Relaxed structures: IrAs3

In IrAs3, every As atom was replaced by P, Sb or Bi. Each began in the structure of IrAs3, and the atoms and the lattice relaxed within its symmetry.

IrBi3 (Im-3), relaxed in r2SCAN:
{"group": "Im-3", "cell": {"a": 9.726}, "sites": [["Bi", "24g", 0, 0.3363, 0.1565], ["Ir", "8c", 0.25, 0.25, 0.25]]}

IrBi3 (Im-3), relaxed in PBEsol:
{"group": "Im-3", "cell": {"a": 9.67}, "sites": [["Bi", "24g", 0, 0.3366, 0.157], ["Ir", "8c", 0.25, 0.25, 0.25]]}

IrP3 (Im-3), held on the lattice of IrAs3, relaxed in r2SCAN:
{"group": "Im-3", "cell": {"a": 8.514}, "sites": [["Ir", "8c", 0.25, 0.25, 0.25], ["P", "24g", 0, 0.3529, 0.1397]]}

IrP3 (Im-3), held on the lattice of IrAs3, relaxed in PBEsol:
{"group": "Im-3", "cell": {"a": 8.484}, "sites": [["Ir", "8c", 0.25, 0.25, 0.25], ["P", "24g", 0, 0.3528, 0.1412]]}
